Crystal record: Sn3Si5Ge8 (Pmm2)

The starting structure is that of SiGe (F-43m), with 3/8 of the Si replaced by Sn in one ordered arrangement.

Method
Structure relaxed by PBE in the program GPAW. Also run on that structure: r2SCAN (VASP). Relaxed separately: the machine-learned potential PET-MAD-S 1.6.

Computing times, on virtual CPUs of a shared server
Method | k-points | One run
PBE (GPAW) | 8×4×3 | 2.6 min on 8 CPUs
r2SCAN (VASP) | 8×4×3 | not given
PET-MAD-S 1.6 | n/a | under 1 s on 1 CPU
One run is the wall time to compute the 16-atom cell from scratch, at fixed geometry with those k-points, plus any analysis of its bands, orbitals and charges, which differs between methods.

Structure
The crystal is orthorhombic, Pmm2 (No. 25), with a = 4.113 Å, b = 8.235 Å, c = 11.700 Å. Its sites are Si 1c (1/2, 0, 0.7388), 2g (0, 0.245, 0.5052), 1c (1/2, 0, 0.2632), 1d (1/2, 1/2, 0.7395); Ge 2h (1/2, 0.247, 0.8546), 1a (0, 0, 0.6239), 2h (1/2, 0.237, 0.3888), 1a (0, 0, 0.1451), 1b (0, 1/2, 0.1230), 1b (0, 1/2, 0.6202); Sn 2g (0, 0.242, 0.9950), 1d (1/2, 1/2, 0.2594). Si has 4 Ge at 2.44 to 2.49 Å; Sn has 4 Ge at 2.60 to 2.66 Å.

Properties
Band gap (eV): PBE gives 0.00, r2SCAN gives 0.16
Formation energy (eV/atom): PBE gives 0.072, PET-MAD-S 1.6 gives 0.057
Volume per atom (Å³): PBE gives 24.77, PET-MAD-S 1.6 gives 23.98
Bulk modulus (GPa): PET-MAD-S 1.6 gives 66

It has no band gap in PBE.

Stability
At 0 K, PET-MAD-S 1.6 finds no imaginary vibration in a supercell of 32 atoms. In PBE it is unstable against its elements.